Crystal record: Mo3Fe3Ga2C2 (P-4m2)

Mo3Fe3Ga2C2 was built from Cr3Fe3Ga2C2 (P-4m2; itself made from Mn3GaN by substitution) by replacing Cr by Mo.

How was it computed?
We optimised the atoms and lattice with plane-wave PBE in Quantum ESPRESSO, keeping the symmetry. We then ran r2SCAN (GPAW) on the result. For comparison we relaxed it with the machine-learned potential MACE-MPA-0.

Computing times, on virtual CPUs of a shared server
Method | k-points | One run
PBE (Quantum ESPRESSO) | 9×9×4 | 4.4 min on 16 CPUs
r2SCAN (GPAW) | 9×9×4 | not given
MACE-MPA-0 | n/a | under 1 s on 1 CPU
One run is the wall time to compute the 10-atom cell from scratch, at fixed geometry with those k-points, plus any analysis of its bands, orbitals and charges, which differs between methods.

A machine-learned potential finds that this structure, once disturbed, distorts and gains at least 10 meV per atom. The density of states is a broadened average over interpolated bands, and can be 20% or more from the value at the Fermi level itself. The formation energy's elemental references include diamond-cubic C. The spins were started parallel, and another order may lie lower.

Where are the atoms?
The crystal is tetragonal (P-4m2). Its primitive cell in fractional coordinates:
a, b, c = 4, 4, 7.927 Å; α, β, γ = 90°, 90°, 90°
C 0.5 0.5 0.2618
C 0.5 0.5 0.7382
Mo 0.5 0 0.2559
Mo 0.5 0.5 0
Mo 0 0.5 0.7441
Fe 0 0.5 0.2725
Fe 0.5 0 0.7275
Fe 0.5 0.5 0.5
Ga 0 0 0
Ga 0 0 0.5

What does the calculation predict?
Property | Method and value
Formation energy (eV/atom) | PBE gives 0.030, MACE-MPA-0 gives 0.024
Spin moment per atom (μB) | PBE gives 0.52, r2SCAN gives 0.63
Volume per atom (Å³) | PBE gives 12.68, MACE-MPA-0 gives 12.36
Bulk modulus (GPa) | MACE-MPA-0 gives 230
Density of states at E_F (states/eV per atom) | PBE gives 0.82, r2SCAN gives 0.69

It has no band gap in PBE, and the states at the Fermi level are mainly Fe d and Mo d.

What is known of its stability?
At 0 K, MACE-MPA-0 finds it unstable, with imaginary vibration in a supercell of 40 atoms (down to 66i cm⁻¹). In PBE it is unstable against its elements.